Relaxed structures: Ni3Cu3Sn2

In Ni3Cu3Sn2, every Cu atom was replaced by Ag or Au. Each began in the structure of Ni3Cu3Sn2, and the atoms and the lattice relaxed within its symmetry.

Ni3Au3Sn2 (Pm), held on the lattice of Ni3Cu3Sn2, relaxed in PBEsol:
{"group": "Pm", "cell": {"a": 4.6, "b": 4.247, "c": 5.329, "beta": 90.06}, "sites": [["Au", "1a", 0.322, 0, 0.5066], ["Au", "1a", 0.854, 0, 0.2262], ["Au", "1b", 0.1374, 0.5, 0.7776], ["Ni", "1a", 0.815, 0, 0.7404], ["Ni", "1b", 0.1834, 0.5, 0.2555], ["Ni", "1b", 0.6555, 0.5, 0.9997], ["Sn", "1a", 0.3563, 0, 0.0012], ["Sn", "1b", 0.6766, 0.5, 0.4929]]}
